Relaxed structures: YNiSi2

In YNiSi2, every Si atom was replaced by Ga or Ge. Each began in the structure of YNiSi2, and the atoms and the lattice relaxed within its symmetry.

YNiSi2 (R-3m), relaxed in r2SCAN (our DFT code):
{"group": "R-3m", "cell": {"a": 3.858, "c": 15.301}, "sites": [["Ni", "3b", 0, 0, 0.5], ["Si", "6c", 0, 0, 0.2097], ["Y", "3a", 0, 0, 0]]}

YNiSi2 (R-3m), relaxed in PBEsol (our DFT code):
{"group": "R-3m", "cell": {"a": 3.85, "c": 15.048}, "sites": [["Ni", "3b", 0, 0, 0.5], ["Si", "6c", 0, 0, 0.2107], ["Y", "3a", 0, 0, 0]]}

YNiSi2 (R-3m), relaxed in LDA (VASP):
{"group": "R-3m", "cell": {"a": 3.824, "c": 14.953}, "sites": [["Ni", "3b", 0, 0, 0.5], ["Si", "6c", 0, 0, 0.211], ["Y", "3a", 0, 0, 0]]}

YNiSi2 (R-3m), relaxed in OFR2 (VASP):
{"group": "R-3m", "cell": {"a": 3.848, "c": 15.176}, "sites": [["Ni", "3b", 0, 0, 0.5], ["Si", "6c", 0, 0, 0.2105], ["Y", "3a", 0, 0, 0]]}

YNiSi2 (R-3m), relaxed in HSE06 (our DFT code):
{"group": "R-3m", "cell": {"a": 3.853, "c": 15.269}, "sites": [["Ni", "3b", 0, 0, 0.5], ["Si", "6c", 0, 0, 0.2098], ["Y", "3a", 0, 0, 0]]}

YNiSi2 (R-3m), relaxed in HSE12 (our DFT code):
{"group": "R-3m", "cell": {"a": 3.845, "c": 15.269}, "sites": [["Ni", "3b", 0, 0, 0.5], ["Si", "6c", 0, 0, 0.2096], ["Y", "3a", 0, 0, 0]]}

YNiGa2 (R-3m), relaxed in PBEsol (our DFT code):
{"group": "R-3m", "cell": {"a": 4.027, "c": 14.982}, "sites": [["Ga", "6c", 0, 0, 0.212], ["Ni", "3b", 0, 0, 0.5], ["Y", "3a", 0, 0, 0]]}

YNiGa2 (R-3m), relaxed in HSE06 (our DFT code):
{"group": "R-3m", "cell": {"a": 4.05, "c": 15.334}, "sites": [["Ga", "6c", 0, 0, 0.2106], ["Ni", "3b", 0, 0, 0.5], ["Y", "3a", 0, 0, 0]]}

YNiGa2 (R-3m), relaxed in HSE12 (our DFT code):
{"group": "R-3m", "cell": {"a": 4.045, "c": 15.337}, "sites": [["Ga", "6c", 0, 0, 0.2102], ["Ni", "3b", 0, 0, 0.5], ["Y", "3a", 0, 0, 0]]}

YNiGe2 (R-3m), relaxed in PBEsol (our DFT code):
{"group": "R-3m", "cell": {"a": 3.959, "c": 15.239}, "sites": [["Ge", "6c", 0, 0, 0.2182], ["Ni", "3b", 0, 0, 0.5], ["Y", "3a", 0, 0, 0]]}

YNiGe2 (R-3m), relaxed in LDA (VASP):
{"group": "R-3m", "cell": {"a": 3.923, "c": 15.128}, "sites": [["Ge", "6c", 0, 0, 0.2184], ["Ni", "3b", 0, 0, 0.5], ["Y", "3a", 0, 0, 0]]}

YNiGe2 (R-3m), relaxed in OFR2 (VASP):
{"group": "R-3m", "cell": {"a": 3.951, "c": 15.421}, "sites": [["Ge", "6c", 0, 0, 0.2184], ["Ni", "3b", 0, 0, 0.5], ["Y", "3a", 0, 0, 0]]}

YNiGe2 (R-3m), relaxed in HSE06 (our DFT code):
{"group": "R-3m", "cell": {"a": 3.969, "c": 15.485}, "sites": [["Ge", "6c", 0, 0, 0.2168], ["Ni", "3b", 0, 0, 0.5], ["Y", "3a", 0, 0, 0]]}

YNiGe2 (R-3m), relaxed in HSE12 (our DFT code):
{"group": "R-3m", "cell": {"a": 3.96, "c": 15.481}, "sites": [["Ge", "6c", 0, 0, 0.2165], ["Ni", "3b", 0, 0, 0.5], ["Y", "3a", 0, 0, 0]]}

YNiGa2 (R-3m), held on the lattice of YNiSi2, relaxed in r2SCAN (our DFT code):
{"group": "R-3m", "cell": {"a": 3.858, "c": 15.301}, "sites": [["Ga", "6c", 0, 0, 0.2131], ["Ni", "3b", 0, 0, 0.5], ["Y", "3a", 0, 0, 0]]}

YNiGa2 (R-3m), held on the lattice of YNiSi2, relaxed in PBEsol (our DFT code):
{"group": "R-3m", "cell": {"a": 3.85, "c": 15.048}, "sites": [["Ga", "6c", 0, 0, 0.2141], ["Ni", "3b", 0, 0, 0.5], ["Y", "3a", 0, 0, 0]]}

YNiGa2 (R-3m), held on the lattice of YNiSi2, relaxed in HSE06 (our DFT code):
{"group": "R-3m", "cell": {"a": 3.853, "c": 15.269}, "sites": [["Ga", "6c", 0, 0, 0.213], ["Ni", "3b", 0, 0, 0.5], ["Y", "3a", 0, 0, 0]]}

YNiGa2 (R-3m), held on the lattice of YNiSi2, relaxed in HSE12 (our DFT code):
{"group": "R-3m", "cell": {"a": 3.846, "c": 15.267}, "sites": [["Ga", "6c", 0, 0, 0.2127], ["Ni", "3b", 0, 0, 0.5], ["Y", "3a", 0, 0, 0]]}
